Relaxed structures: Pb2BiNbO6

Hydrostatic pressure was applied to Pb2BiNbO6. The atoms and the lattice relaxed at each pressure.

Pb2BiNbO6 (P4/mmm), at 2 GPa, relaxed in r2SCAN:
{"group": "P4/mmm", "cell": {"a": 4.217, "c": 8.412}, "sites": [["Bi", "1b", 0, 0, 0.5], ["Nb", "1a", 0, 0, 0], ["O", "2e", 0, 0.5, 0.5], ["O", "2f", 0, 0.5, 0], ["O", "2g", 0, 0, 0.2278], ["Pb", "2h", 0.5, 0.5, 0.2491]]}

Pb2BiNbO6 (P4/mmm), at 2 GPa, relaxed in PBEsol:
{"group": "P4/mmm", "cell": {"a": 4.195, "c": 8.381}, "sites": [["Bi", "1b", 0, 0, 0.5], ["Nb", "1a", 0, 0, 0], ["O", "2e", 0, 0.5, 0.5], ["O", "2f", 0, 0.5, 0], ["O", "2g", 0, 0, 0.2285], ["Pb", "2h", 0.5, 0.5, 0.248]]}

Pb2BiNbO6 (P4/mmm), at 4 GPa, relaxed in r2SCAN:
{"group": "P4/mmm", "cell": {"a": 4.197, "c": 8.373}, "sites": [["Bi", "1b", 0, 0, 0.5], ["Nb", "1a", 0, 0, 0], ["O", "2e", 0, 0.5, 0.5], ["O", "2f", 0, 0.5, 0], ["O", "2g", 0, 0, 0.2287], ["Pb", "2h", 0.5, 0.5, 0.2485]]}

Pb2BiNbO6 (P4/mmm), at 4 GPa, relaxed in PBEsol:
{"group": "P4/mmm", "cell": {"a": 4.175, "c": 8.343}, "sites": [["Bi", "1b", 0, 0, 0.5], ["Nb", "1a", 0, 0, 0], ["O", "2e", 0, 0.5, 0.5], ["O", "2f", 0, 0.5, 0], ["O", "2g", 0, 0, 0.2292], ["Pb", "2h", 0.5, 0.5, 0.2476]]}

Pb2BiNbO6 (P4/mmm), at 6 GPa, relaxed in r2SCAN:
{"group": "P4/mmm", "cell": {"a": 4.178, "c": 8.337}, "sites": [["Bi", "1b", 0, 0, 0.5], ["Nb", "1a", 0, 0, 0], ["O", "2e", 0, 0.5, 0.5], ["O", "2f", 0, 0.5, 0], ["O", "2g", 0, 0, 0.2294], ["Pb", "2h", 0.5, 0.5, 0.248]]}

Pb2BiNbO6 (P4/mmm), at 6 GPa, relaxed in PBEsol:
{"group": "P4/mmm", "cell": {"a": 4.157, "c": 8.308}, "sites": [["Bi", "1b", 0, 0, 0.5], ["Nb", "1a", 0, 0, 0], ["O", "2e", 0, 0.5, 0.5], ["O", "2f", 0, 0.5, 0], ["O", "2g", 0, 0, 0.2299], ["Pb", "2h", 0.5, 0.5, 0.2473]]}
